Relaxed structures: In3NPSb

In In3NPSb, every In atom was replaced by Al or Ga. Each began in the structure of In3NPSb, and the atoms and the lattice relaxed within its symmetry.

In3NPSb (P3m1), relaxed in LAK (VASP):
{"group": "P3m1", "cell": {"a": 4.146, "c": 10.53}, "sites": [["In", "1a", 0, 0, 0.0553], ["In", "1b", "1/3", "2/3", 0.6438], ["In", "1c", "2/3", "1/3", 0.3111], ["N", "1a", 0, 0, 0.2608], ["P", "1c", "2/3", "1/3", 0.5596], ["Sb", "1b", "1/3", "2/3", 0.9193]]}

In3NPSb (P3m1), relaxed in revPBE+D3(BJ) (CP2K):
{"group": "P3m1", "cell": {"a": 4.052, "c": 10.428}, "sites": [["In", "1a", 0, 0, 0.057], ["In", "1b", "1/3", "2/3", 0.645], ["In", "1c", "2/3", "1/3", 0.3101], ["N", "1a", 0, 0, 0.2634], ["P", "1c", "2/3", "1/3", 0.5584], ["Sb", "1b", "1/3", "2/3", 0.9161]]}

Al3NPSb (P3m1), relaxed in PBEsol (VASP):
{"group": "P3m1", "cell": {"a": 3.675, "c": 9.699}, "sites": [["Al", "1a", 0, 0, 0.0714], ["Al", "1b", "1/3", "2/3", 0.641], ["Al", "1c", "2/3", "1/3", 0.3058], ["N", "1a", 0, 0, 0.2635], ["P", "1c", "2/3", "1/3", 0.5511], ["Sb", "1b", "1/3", "2/3", 0.9172]]}

Al3NPSb (P3m1), relaxed in LAK (VASP):
{"group": "P3m1", "cell": {"a": 3.779, "c": 9.592}, "sites": [["Al", "1a", 0, 0, 0.0653], ["Al", "1b", "1/3", "2/3", 0.6407], ["Al", "1c", "2/3", "1/3", 0.307], ["N", "1a", 0, 0, 0.2598], ["P", "1c", "2/3", "1/3", 0.5553], ["Sb", "1b", "1/3", "2/3", 0.9218]]}

Al3NPSb (P3m1), relaxed in revPBE+D3(BJ) (CP2K):
{"group": "P3m1", "cell": {"a": 3.647, "c": 9.55}, "sites": [["Al", "1a", 0, 0, 0.0704], ["Al", "1b", "1/3", "2/3", 0.641], ["Al", "1c", "2/3", "1/3", 0.3056], ["N", "1a", 0, 0, 0.2643], ["P", "1c", "2/3", "1/3", 0.5515], ["Sb", "1b", "1/3", "2/3", 0.9171]]}

Ga3NPSb (P3m1), relaxed in PBEsol (VASP):
{"group": "P3m1", "cell": {"a": 3.754, "c": 9.604}, "sites": [["Ga", "1a", 0, 0, 0.0623], ["Ga", "1b", "1/3", "2/3", 0.6413], ["Ga", "1c", "2/3", "1/3", 0.3084], ["N", "1a", 0, 0, 0.2612], ["P", "1c", "2/3", "1/3", 0.5578], ["Sb", "1b", "1/3", "2/3", 0.919]]}

Ga3NPSb (P3m1), relaxed in LAK (VASP):
{"group": "P3m1", "cell": {"a": 3.853, "c": 9.686}, "sites": [["Ga", "1a", 0, 0, 0.0584], ["Ga", "1b", "1/3", "2/3", 0.6417], ["Ga", "1c", "2/3", "1/3", 0.3097], ["N", "1a", 0, 0, 0.2585], ["P", "1c", "2/3", "1/3", 0.5596], ["Sb", "1b", "1/3", "2/3", 0.9221]]}
